Relaxed structures from a DFT study of H on O's site in NbO2 (I41/a)

They can include metastable forms and reference structures, such as a clean host or a free molecule. Learned potentials proposed many of the starting structures, and made any amorphous part.

A periodic cell (HNb32O63, net moment 1 μB), relaxed in HSE06:
96
Lattice="-6.8629 -6.8629 -2.9952 -6.8629 6.8629 -2.9952 0 0 -11.981" pbc="T T T"
H -11.874 0.241 -16.479
O -10.608 -1.68 -14.983
O -10.137 1.664 -14.972
O -7.071 1.704 -14.933
O -6.72 5.08 -14.892
Nb -8.707 -1.697 -14.781
Nb -8.62 1.856 -13.651
Nb -5.124 -1.618 -13.65
Nb -5.133 5.005 -13.629
Nb -8.207 -5.325 -13.487
O -5.206 -3.646 -13.462
O -8.515 -3.248 -13.483
O -12.04 0.316 -13.503
O -5.1 0.326 -13.482
O -5.08 3.038 -13.515
O -8.559 -0.174 -13.407
O -8.601 3.744 -13.433
Nb -12.007 -1.588 -13.282
Nb -5.306 -5.204 -12.191
Nb -1.825 -1.735 -12.182
Nb -8.424 -1.721 -12.14
O -6.512 -1.704 -11.968
O -3.755 -1.748 -11.978
O -9.984 1.71 -11.978
O -7.161 1.722 -11.957
O -2.992 1.719 -11.983
O -6.523 5.181 -12.005
O -10.48 -1.713 -11.939
Nb -5.293 1.714 -11.855
O -7.26 -5.078 -11.812
Nb -11.88 1.72 -11.825
Nb -8.438 5.144 -11.802
O -5.105 3.253 -10.566
O -5.153 -3.77 -10.519
O -8.615 -3.078 -10.486
O -8.579 -0.324 -10.49
O -1.661 -0.304 -10.505
O -12.043 0.196 -10.466
O -5.099 0.206 -10.54
O -8.572 3.612 -10.522
Nb -8.634 -4.983 -10.268
Nb -5.135 -1.873 -10.334
Nb -8.581 1.571 -10.278
Nb -4.962 1.721 -9.185
O -7.078 -5.129 -9.023
O -10.628 -1.693 -8.965
O -6.677 -1.704 -9.039
O -3.609 -1.695 -9.035
O -10.136 1.72 -8.967
O -7.05 1.74 -8.955
O -3.05 1.71 -9.042
O -6.676 5.112 -8.939
Nb -8.727 -1.711 -8.806
Nb -5.151 -1.567 -7.676
Nb -8.619 1.861 -7.64
Nb -5.144 5.001 -7.633
O -5.167 -3.612 -7.469
O -8.579 -3.25 -7.455
O -8.573 -0.18 -7.466
O -1.718 -0.18 -7.512
O -12.061 0.349 -7.511
O -5.141 0.345 -7.513
O -5.121 3.084 -7.49
O -8.596 3.774 -7.487
Nb -12.009 -1.57 -7.243
Nb -5.306 -5.145 -6.168
Nb -8.436 -1.7 -6.169
Nb -1.863 -1.717 -6.167
O -7.249 -5.136 -5.989
O -6.512 -1.716 -5.991
O -3.762 -1.728 -6
O -10.029 1.677 -5.96
O -7.239 1.709 -6.015
O -3.28 1.711 -5.974
O -6.511 5.143 -5.987
O -10.436 -1.719 -5.919
Nb -12.027 1.647 -5.814
Nb -5.338 1.716 -5.837
Nb -8.415 5.143 -5.83
Nb -1.721 1.565 -4.673
O -5.14 0.181 -4.551
O -8.572 3.595 -4.564
Nb -8.741 -4.962 -4.493
O -5.16 -3.774 -4.507
O -8.583 -3.077 -4.485
O -8.545 -0.329 -4.491
O -1.715 -0.341 -4.495
O -5.151 3.23 -4.502
Nb -5.145 -1.88 -4.327
Nb -8.637 1.571 -4.344
O -7.2 -5.095 -3.218
Nb -5.128 1.693 -3.193
O -6.668 -1.698 -3.03
O -3.615 -1.717 -3.034
O -3.1 1.704 -3.009
O -1.709 -0.201 -1.513

A periodic cell (HNb32O63, charge -1), relaxed in HSE06:
96
Lattice="-6.8629 -6.8629 -2.9952 -6.8629 6.8629 -2.9952 0 0 -11.981" pbc="T T T"
H -11.85 0.248 -16.458
O -10.59 -1.686 -14.981
O -10.143 1.66 -14.978
O -7.084 1.705 -14.949
O -6.751 5.107 -14.888
Nb -8.704 -1.694 -14.792
Nb -5.119 -1.646 -13.653
Nb -8.625 1.856 -13.661
Nb -5.138 5.105 -13.648
Nb -8.207 -5.327 -13.506
O -5.204 -3.674 -13.5
O -8.511 -3.248 -13.489
O -12.038 0.305 -13.489
O -5.103 0.321 -13.489
O -5.082 3.05 -13.528
O -8.553 -0.172 -13.412
O -8.618 3.741 -13.437
Nb -12.008 -1.596 -13.286
Nb -5.308 -5.231 -12.202
Nb -1.814 -1.738 -12.188
Nb -8.425 -1.721 -12.148
O -3.766 -1.75 -11.981
O -6.514 -1.713 -11.978
O -9.983 1.704 -11.987
O -7.166 1.73 -11.965
O -2.99 1.722 -11.99
O -6.55 5.165 -11.996
O -10.48 -1.716 -11.942
Nb -5.295 1.729 -11.881
O -7.26 -5.082 -11.828
Nb -11.88 1.72 -11.834
Nb -8.445 5.144 -11.808
O -5.105 3.26 -10.589
O -5.158 -3.773 -10.513
O -8.616 -3.079 -10.495
O -8.582 -0.319 -10.505
O -1.682 -0.3 -10.498
O -12.048 0.195 -10.473
O -5.107 0.216 -10.548
O -8.588 3.614 -10.526
Nb -8.635 -4.981 -10.28
Nb -5.138 -1.875 -10.345
Nb -8.579 1.575 -10.289
Nb -4.964 1.727 -9.199
O -6.685 -1.698 -9.059
O -7.08 -5.137 -9.036
O -10.623 -1.684 -8.975
O -3.624 -1.694 -9.038
O -10.133 1.735 -8.986
O -3.057 1.72 -9.048
O -7.052 1.757 -8.97
O -6.679 5.111 -8.946
Nb -8.729 -1.707 -8.814
Nb -5.165 -1.554 -7.68
Nb -8.621 1.863 -7.652
O -12.055 0.398 -7.557
Nb -5.146 5.002 -7.628
O -5.167 -3.603 -7.501
O -8.57 -3.248 -7.473
O -8.557 -0.172 -7.479
O -1.727 -0.176 -7.519
O -5.149 0.357 -7.528
O -5.124 3.09 -7.491
O -8.595 3.777 -7.5
Nb -12.009 -1.551 -7.213
Nb -5.312 -5.139 -6.184
Nb -8.459 -1.697 -6.177
Nb -1.866 -1.713 -6.174
O -7.256 -5.127 -6.009
O -6.507 -1.708 -5.994
O -3.766 -1.72 -6.014
O -10.021 1.671 -5.983
O -7.237 1.719 -6.022
O -3.284 1.714 -5.986
O -6.518 5.148 -5.988
O -10.405 -1.698 -5.912
Nb -12.027 1.614 -5.867
Nb -5.339 1.728 -5.824
Nb -8.417 5.146 -5.839
Nb -1.724 1.571 -4.689
O -8.583 3.595 -4.58
Nb -8.746 -4.959 -4.506
O -5.159 -3.769 -4.522
O -8.571 -3.078 -4.486
O -8.531 -0.321 -4.492
O -1.714 -0.336 -4.507
O -5.13 0.194 -4.537
O -5.142 3.232 -4.468
Nb -8.643 1.577 -4.355
Nb -5.15 -1.874 -4.34
O -7.201 -5.099 -3.237
Nb -5.132 1.707 -3.172
O -6.66 -1.701 -3.034
O -3.613 -1.718 -3.048
O -3.089 1.705 -3.025
O -1.718 -0.198 -1.521

A periodic cell (HNb32O63, charge +1), relaxed in DD-RSH-CAM:
96
Lattice="-6.8629 -6.8629 -2.9952 -6.8629 6.8629 -2.9952 0 0 -11.981" pbc="T T T"
H -11.907 0.262 -16.491
O -10.638 -1.659 -15.02
O -10.12 1.683 -14.981
O -7.06 1.706 -14.919
O -6.659 5.105 -14.885
Nb -8.704 -1.692 -14.787
Nb -5.14 -1.608 -13.655
Nb -8.615 1.853 -13.651
Nb -5.135 4.865 -13.607
Nb -8.215 -5.316 -13.486
O -8.528 -3.233 -13.49
O -12.036 0.32 -13.507
O -5.102 0.317 -13.473
O -5.084 3.02 -13.504
O -5.207 -3.617 -13.432
O -8.574 -0.179 -13.413
O -8.574 3.744 -13.445
Nb -12.006 -1.582 -13.302
Nb -5.299 -5.169 -12.176
Nb -1.843 -1.726 -12.178
Nb -8.434 -1.715 -12.139
O -6.526 -1.695 -11.96
O -3.738 -1.736 -11.979
O -9.993 1.721 -11.985
O -7.15 1.709 -11.953
O -2.984 1.716 -12
O -6.489 5.197 -12.035
O -10.491 -1.714 -11.941
O -7.264 -5.077 -11.818
Nb -11.881 1.718 -11.822
Nb -5.296 1.677 -11.823
Nb -8.442 5.144 -11.807
O -5.1 3.234 -10.559
O -5.147 -3.759 -10.516
O -8.614 -3.078 -10.482
O -8.585 -0.319 -10.484
O -1.64 -0.296 -10.512
O -12.04 0.2 -10.46
O -5.096 0.199 -10.522
O -8.554 3.616 -10.535
Nb -8.627 -4.982 -10.265
Nb -5.14 -1.872 -10.33
Nb -8.591 1.574 -10.277
Nb -4.958 1.72 -9.166
O -7.084 -5.12 -9.021
O -10.635 -1.709 -8.963
O -6.668 -1.711 -9.024
O -3.599 -1.699 -9.042
O -7.061 1.729 -8.956
O -3.051 1.708 -9.039
O -10.137 1.715 -8.949
O -6.666 5.114 -8.944
Nb -8.724 -1.71 -8.809
Nb -5.137 -1.578 -7.675
Nb -8.613 1.861 -7.637
Nb -5.146 5.007 -7.645
O -5.174 -3.62 -7.452
O -8.602 -0.189 -7.455
O -1.705 -0.19 -7.517
O -12.06 0.312 -7.465
O -5.138 0.333 -7.512
O -5.125 3.086 -7.496
O -8.596 3.77 -7.486
O -8.601 -3.239 -7.441
Nb -12.011 -1.578 -7.289
Nb -5.294 -5.143 -6.164
Nb -8.424 -1.699 -6.164
Nb -1.856 -1.72 -6.17
O -7.239 -5.14 -5.979
O -6.528 -1.713 -6.001
O -3.752 -1.733 -6.002
O -7.233 1.702 -6.023
O -3.271 1.708 -5.98
O -6.51 5.139 -5.99
O -10.498 -1.709 -5.918
O -10.028 1.705 -5.939
Nb -5.331 1.712 -5.861
Nb -12.02 1.702 -5.797
Nb -8.424 5.141 -5.834
Nb -1.72 1.566 -4.663
O -5.148 0.176 -4.582
Nb -8.725 -4.967 -4.495
O -5.164 -3.757 -4.519
O -8.609 -3.077 -4.497
O -8.558 -0.324 -4.499
O -1.718 -0.337 -4.496
O -5.161 3.214 -4.521
O -8.538 3.611 -4.545
Nb -8.626 1.573 -4.354
Nb -5.144 -1.877 -4.33
O -7.201 -5.079 -3.201
Nb -5.13 1.659 -3.222
O -6.68 -1.694 -3.044
O -3.625 -1.718 -3.03
O -3.117 1.706 -2.994
O -1.691 -0.209 -1.514

A periodic cell (HNb32O63, net moment 1 μB), relaxed in DD-RSH-CAM:
96
Lattice="-6.8629 -6.8629 -2.9952 -6.8629 6.8629 -2.9952 0 0 -11.981" pbc="T T T"
H -11.886 0.253 -16.479
O -10.602 -1.689 -14.985
O -10.129 1.67 -14.975
O -7.073 1.701 -14.931
O -6.713 5.077 -14.892
Nb -8.704 -1.698 -14.784
Nb -8.62 1.851 -13.65
Nb -5.124 -1.619 -13.647
Nb -5.134 4.985 -13.626
Nb -8.213 -5.323 -13.491
O -5.206 -3.645 -13.458
O -8.512 -3.239 -13.481
O -12.037 0.311 -13.504
O -5.105 0.322 -13.479
O -5.086 3.026 -13.513
O -8.562 -0.179 -13.404
O -8.599 3.735 -13.432
Nb -12.007 -1.589 -13.289
Nb -5.301 -5.186 -12.176
Nb -1.82 -1.736 -12.179
Nb -8.428 -1.719 -12.137
O -6.519 -1.701 -11.965
O -3.75 -1.746 -11.978
O -9.993 1.71 -11.98
O -7.16 1.719 -11.95
O -2.978 1.72 -11.993
O -6.528 5.171 -12.005
O -10.486 -1.714 -11.938
Nb -5.301 1.712 -11.852
O -7.264 -5.08 -11.821
Nb -11.882 1.719 -11.823
Nb -8.442 5.139 -11.801
O -5.106 3.246 -10.566
O -5.153 -3.758 -10.509
O -8.613 -3.083 -10.485
O -8.583 -0.318 -10.487
O -1.654 -0.299 -10.502
O -12.042 0.2 -10.459
O -5.098 0.214 -10.539
O -8.575 3.614 -10.523
Nb -8.629 -4.987 -10.271
Nb -5.136 -1.865 -10.336
Nb -8.585 1.573 -10.277
Nb -4.963 1.723 -9.181
O -7.083 -5.131 -9.027
O -10.623 -1.699 -8.966
O -6.672 -1.703 -9.04
O -3.614 -1.698 -9.038
O -10.132 1.721 -8.958
O -7.057 1.738 -8.958
O -3.056 1.713 -9.042
O -6.671 5.114 -8.941
Nb -8.726 -1.711 -8.808
Nb -5.153 -1.568 -7.674
Nb -8.615 1.857 -7.639
Nb -5.146 5.005 -7.634
O -5.169 -3.617 -7.467
O -8.577 -3.245 -7.452
O -8.577 -0.185 -7.463
O -1.719 -0.187 -7.515
O -12.057 0.343 -7.505
O -5.141 0.34 -7.515
O -5.125 3.091 -7.491
O -8.595 3.768 -7.49
Nb -12.011 -1.574 -7.25
Nb -5.298 -5.145 -6.165
Nb -8.443 -1.7 -6.166
Nb -1.861 -1.719 -6.166
O -7.241 -5.139 -5.989
O -6.519 -1.712 -5.994
O -3.757 -1.726 -6.003
O -10.025 1.683 -5.957
O -7.23 1.709 -6.016
O -3.272 1.714 -5.981
O -6.519 5.143 -5.989
O -10.446 -1.727 -5.919
Nb -12.018 1.666 -5.827
Nb -5.331 1.718 -5.84
Nb -8.42 5.141 -5.834
Nb -1.719 1.568 -4.671
O -5.139 0.189 -4.555
O -8.571 3.601 -4.568
Nb -8.73 -4.963 -4.497
O -5.161 -3.761 -4.514
O -8.582 -3.083 -4.488
O -8.551 -0.324 -4.491
O -1.716 -0.335 -4.498
O -5.151 3.222 -4.5
Nb -5.147 -1.872 -4.332
Nb -8.633 1.575 -4.348
O -7.201 -5.097 -3.21
Nb -5.129 1.691 -3.188
O -6.663 -1.698 -3.034
O -3.622 -1.716 -3.038
O -3.099 1.705 -3.003
O -1.708 -0.211 -1.515

A periodic cell (HNb32O63, charge -1), relaxed in DD-RSH-CAM:
96
Lattice="-6.8629 -6.8629 -2.9952 -6.8629 6.8629 -2.9952 0 0 -11.981" pbc="T T T"
H -11.869 0.25 -16.462
O -10.586 -1.694 -14.987
O -10.137 1.666 -14.981
O -7.085 1.703 -14.946
O -6.744 5.104 -14.893
Nb -8.701 -1.692 -14.793
Nb -5.12 -1.643 -13.652
Nb -8.626 1.852 -13.662
Nb -5.138 5.076 -13.648
Nb -8.214 -5.325 -13.509
O -5.205 -3.667 -13.492
O -8.509 -3.239 -13.486
O -12.036 0.302 -13.491
O -5.108 0.321 -13.488
O -5.09 3.04 -13.53
O -8.558 -0.175 -13.41
O -8.614 3.734 -13.437
Nb -12.008 -1.597 -13.292
Nb -5.304 -5.216 -12.196
Nb -1.811 -1.739 -12.187
Nb -8.43 -1.718 -12.146
O -6.52 -1.709 -11.976
O -3.763 -1.747 -11.982
O -9.991 1.706 -11.989
O -7.165 1.727 -11.959
O -2.978 1.725 -12.001
O -6.555 5.159 -11.999
O -10.486 -1.717 -11.941
Nb -5.304 1.726 -11.878
O -7.264 -5.085 -11.836
Nb -11.882 1.719 -11.831
Nb -8.449 5.142 -11.809
O -5.108 3.254 -10.591
O -5.159 -3.763 -10.505
O -8.614 -3.085 -10.495
O -8.585 -0.312 -10.502
O -1.673 -0.295 -10.498
O -12.046 0.199 -10.466
O -5.107 0.226 -10.545
O -8.588 3.617 -10.526
Nb -8.631 -4.984 -10.283
Nb -5.138 -1.869 -10.349
Nb -8.583 1.578 -10.288
Nb -4.964 1.73 -9.193
O -6.679 -1.698 -9.06
O -7.084 -5.139 -9.039
O -10.618 -1.689 -8.976
O -3.628 -1.698 -9.042
O -10.129 1.737 -8.977
O -3.063 1.723 -9.047
O -7.058 1.755 -8.973
O -6.674 5.115 -8.947
Nb -8.726 -1.708 -8.816
Nb -5.164 -1.558 -7.678
Nb -8.615 1.859 -7.65
Nb -5.148 5.007 -7.63
O -5.168 -3.61 -7.498
O -8.568 -3.243 -7.47
O -8.562 -0.177 -7.476
O -1.728 -0.183 -7.522
O -12.05 0.398 -7.546
O -5.148 0.351 -7.533
O -5.128 3.097 -7.49
O -8.593 3.771 -7.502
Nb -12.01 -1.556 -7.221
Nb -5.304 -5.14 -6.177
Nb -8.464 -1.696 -6.175
Nb -1.864 -1.713 -6.172
O -7.248 -5.129 -6.008
O -6.511 -1.707 -5.995
O -3.761 -1.72 -6.015
O -10.018 1.678 -5.979
O -7.228 1.717 -6.022
O -3.276 1.716 -5.99
O -6.525 5.149 -5.99
O -10.413 -1.707 -5.914
Nb -12.019 1.629 -5.866
Nb -5.332 1.728 -5.827
Nb -8.423 5.145 -5.841
Nb -1.722 1.575 -4.685
O -8.58 3.599 -4.584
Nb -8.735 -4.961 -4.509
O -5.159 -3.761 -4.52
O -8.572 -3.083 -4.489
O -8.539 -0.315 -4.495
O -1.715 -0.33 -4.509
O -5.128 0.198 -4.541
O -5.142 3.223 -4.468
Nb -8.639 1.58 -4.357
Nb -5.152 -1.867 -4.342
O -7.201 -5.1 -3.229
Nb -5.134 1.701 -3.173
O -3.62 -1.717 -3.051
O -6.658 -1.701 -3.039
O -3.089 1.707 -3.018
O -1.716 -0.207 -1.522
